Cu2SOH2 (Pmn21)

Cu2SOH2 was derived from LiOH (Ama2) by replacing 50% of the O by S in an ordered pattern, then replacing Li by Cu.

We optimised the atoms and lattice with plane-wave PBEsol in our DFT code, keeping the symmetry. We then ran the hybrid HSE06 (VASP) on the result. For comparison we relaxed it with the machine-learned potential MACE-MPA-0+D3(BJ).

Computing times, on virtual CPUs of a shared Intel Xeon server
Method | k-points | One run
PBEsol (our DFT code) | 5×6×5 | not given
r2SCAN (Quantum ESPRESSO) | 5×6×5 | 11 min on 12 CPUs
HSE06 (VASP) | 3×3×3 | not given
B3LYP (Quantum ESPRESSO) | 3×3×3 | 36 min on 16 CPUs
RPA@r2SCAN (VASP) | n/a | not given
MACE-MPA-0+D3(BJ) | n/a | 1.1 s on 1 CPU
One run is the wall time to compute the 12-atom cell from scratch, at fixed geometry with those k-points, plus any analysis of its bands, orbitals and charges, which differs between methods. The RPA's time for a cell covers about twenty starts of its program, on the primitive cell and several k-meshes, which count as one run.

An atom moved by 0.9 Å as the cell relaxed, so its bonds may not be those that it was built with. A machine-learned potential finds that this structure, once disturbed, distorts and gains at least 19 meV per atom. The formation energy's elemental references include the S8 molecule.

Property | Method and value
Band gap (eV) | PBEsol gives 1.11, HSE06 gives 2.40
Formation energy (eV/atom) | PBEsol gives −0.323, MACE-MPA-0+D3(BJ) gives −0.359
Volume per atom (Å³) | PBEsol gives 13.01, MACE-MPA-0+D3(BJ) gives 12.47
Harmonic-mean electron mass (m_e) | PBEsol gives 0.421

In PBEsol the gap is nearly direct; the valence edge is mainly Cu d. r2SCAN in our DFT code has no result, as its relaxation didn't settle in 14 steps. The hybrid HSE06 in our DFT code has no result, as its relaxation didn't settle in 14 steps.

At 0 K, PBEsol finds a vibration that is very soft or unstable. The RPA's numerical error is about 5 meV per atom in a crystal with a clear gap and 15 in one without, or at times three times that, so it doesn't resolve smaller differences. In RPA@r2SCAN (VASP), at the PBEsol geometry and so with some strain energy, this crystal's formation energy from the elements is −0.393 eV/atom.

{"space_group": "Pmn21 (No. 31)", "abc_angstrom": [5.324, 5.109, 5.741], "angles": [90, 90, 90], "sites": [["H", "2a", 0, 0.6984, 0.5644], ["H", "2a", 0, 0.0804, 0.9062], ["Cu", "4b", 0.2532, 0.6958, 0.1325], ["O", "2a", 0, 0.5552, 0.6779], ["S", "2a", 0, 0.015, 0.1427]]}